Sr2AgAl (Amm2)

Sr2AgAl was modelled from Sr2AgZn (Amm2) by replacing Zn by Al.

How was it computed?
Structure relaxed by r2SCAN in our DFT code. Relaxed separately: the hybrid HSE06 (our DFT code).

Computing times, on virtual CPUs of a shared AMD EPYC server
Method | k-points | One run
r2SCAN (our DFT code) | 8×9×9 | 1.7 min on 1 CPU
r2SCAN+D3(BJ) (our DFT code) | 8×9×9 | 59 s on 1 CPU
HSE06 (our DFT code) | 7×7×7 | 88 s on 4 CPUs
One run is the wall time to compute the 4-atom cell from scratch, at fixed geometry with those k-points, plus any analysis of its bands, orbitals and charges, which differs between methods.

The plasma energy is the unscreened one, from the bands' slopes on the Fermi surface, which was sampled on a fine grid of its own, and not on the k-mesh. It is not the plasmon's energy, which is shifted by transitions between bands. Among metals that have been measured, Drude fits to optical data mostly come within 10% of such values for simple and noble metals. They are up to about 40% lower for transition metals and their compounds, and lower still for strongly correlated ones. The mean over directions is a root mean square. The resistivity is only the part that phonons cause in a perfect, ordered crystal, by the Boltzmann equation with harmonic phonons and no thermal expansion. In tests, half of 74 compounds measured 1.1 to 2 times r2SCAN's value, or 1.2 to 2.1 times PBEsol's, in part from their defects. A quarter measured more, carbides often several times as much, and a few about a third less than was computed. The mean over directions is the inverse of the mean conductivity, and is near a polycrystal's value. HSE06 tends to make a metal's bands too wide and its moments too large, so a GGA is often nearer to measurement.

What does the calculation predict?
Property | r2SCAN | HSE06
Formation energy (eV/atom) | −0.218 | −0.190
Volume per atom (Å³) | 32.96 | 33.58
Resistivity from phonons at 300 K (mean over directions), in μΩ cm | 35.1 | n/a
Drude plasma energy (mean over directions), in eV | 3.90 | n/a

It has no band gap in r2SCAN. It has none in HSE06 either. LDA in the program VASP disagrees on the volume per atom, giving 30.22 Å³.

What is known of its stability?
At 0 K, r2SCAN finds no imaginary vibration in a supercell of 108 atoms.

Where are the atoms?
The crystal is orthorhombic (Amm2). Its primitive cell in extended XYZ format, in Å:
4
Lattice="4.6854 0 0 0 2.4749 5.6854 0 -2.4749 5.6854" pbc="T T T"
Al 2.343 0 4.646
Sr 0 0 0.028
Sr 2.343 0 8.102
Ag 0 0 3.481